Relaxed structures: Pb2HfTiO6

The crystal structure of Pb2HfTiO6 was changed from P4/mmm to Pmmm or P4mm. The composition was held, and the atoms and the lattice relaxed within each structure's symmetry.

Pb2HfTiO6 (P4/mmm), started as P4/mmm, unstable to distortion according to a learned potential, relaxed in PBEsol (VASP):
{"group": "P4/mmm", "cell": {"a": 4.027, "c": 7.974}, "sites": [["Hf", "1d", 0.5, 0.5, 0.5], ["O", "2e", 0, 0.5, 0.5], ["O", "2f", 0, 0.5, 0], ["O", "2h", 0.5, 0.5, 0.2396], ["Pb", "2g", 0, 0, 0.2378], ["Ti", "1c", 0.5, 0.5, 0]]}

Pb2HfTiO6 (P4mm), relaxed in r2SCAN (VASP):
{"group": "P4mm", "cell": {"a": 5.653, "c": 4.21}, "sites": [["Hf", "1b", 0.5, 0.5, 0.5632], ["O", "1a", 0, 0, 0.125], ["O", "1b", 0.5, 0.5, 0.0917], ["O", "4d", 0.2432, 0.2432, 0.628], ["Pb", "2c", 0, 0.5, 0.0012], ["Ti", "1a", 0, 0, 0.5448]]}
